Relaxed structures: Mg3ZnO4

One point defect at a time was put into Mg3ZnO4: Mg vacancy (site 1 of 2); Zn vacancy; Mg-on-Zn antisite. The perfect cell has 32 atoms. Its lattice was held, and the atoms relaxed.

A neutral Mg-on-Zn antisite in Mg3ZnO4 (R-3m), 32-atom cell, relaxed in PBEsol (VASP):
{"group": "R-3m", "cell": {"a": 5.983, "c": 29.222}, "sites": [["Mg", "3a", 0, 0, 0], ["Mg", "3b", 0, 0, 0.5], ["Mg", "6c", 0, 0, 0.2504], ["Mg", "9d", 0, 0.5, 0.5], ["Mg", "18h", 0.0003, 0.5002, 0.2496], ["O", "6c", 0, 0, 0.1253], ["O", "6c", 0, 0, 0.3764], ["O", "18h", 0.0001, 0.5001, 0.8749], ["O", "18h", 0.0037, 0.5019, 0.624], ["Zn", "9e", 0, 0.5, 0]]}
